Monoclinic Hg3ZnSe2Te2 from first principles

The starting structure is that of HgTe (F-43m), with 1/2 of the Te replaced by Se and 1/4 of the Hg replaced by Zn in one ordered arrangement.

Method
The geometry is from PBEsol (our DFT code, 420 eV cutoff) under symmetry constraints. Values from the machine-learned potential PET-OMAD-S, r2SCAN (our DFT code) and LDA (VASP) follow a separate relaxation.

Computing times, on virtual CPUs of a shared Intel Xeon (Granite Rapids) server
Method | k-points | One run
PBEsol (our DFT code) | 6×6×3 | 3 min on 1 CPU
LDA (VASP) | 6×6×3 | not given
r2SCAN (our DFT code) | 6×6×3 | 3.1 min on 1 CPU
PBE0 (VASP) | 3×3×2 | not given
PET-OMAD-S | n/a | under 1 s on 1 CPU
One run is the wall time to compute the 8-atom cell from scratch, at fixed geometry with those k-points, plus any analysis of its bands, orbitals and charges, which differs between methods.

Properties
Property | Method and value
Formation energy (eV/atom) | PBEsol gives −0.241, PET-OMAD-S gives −0.236, LDA gives −0.229
Volume per atom (Å³) | PBEsol gives 29.81, PET-OMAD-S gives 29.85, r2SCAN gives 30.57, LDA gives 29.05
Bulk modulus (GPa) | PBEsol gives 48, PET-OMAD-S gives 47
Shear modulus (GPa) | PBEsol gives 16, PET-OMAD-S gives 15
Debye temperature from elasticity (K) | PBEsol gives 157, PET-OMAD-S gives 150

It has no band gap in PBEsol.

Stability
At 0 K, PBEsol finds no imaginary vibration at the zone centre.

Structure
data_Hg3ZnSe2Te2
_symmetry_space_group_name_H-M 'Cm'
_symmetry_Int_Tables_number 8
_cell_length_a 14.602
_cell_length_b 4.373
_cell_length_c 7.591
_cell_angle_alpha 90
_cell_angle_beta 100.18
_cell_angle_gamma 90
loop_
_atom_site_label
_atom_site_fract_x
_atom_site_fract_y
_atom_site_fract_z
Zn1 0.241 0 0.7329
Se1 0.6941 0 0.5755
Se2 0.9425 0 0.322
Te1 0.188 0 0.0488
Te2 0.4232 0 0.8004
Hg1 0.9938 0 0.0073
Hg2 0.5099 0 0.5003
Hg3 0.7574 0 0.2628

Zn has 2 Se at 2.53 and 2 Te at 2.62 to 2.65 Å.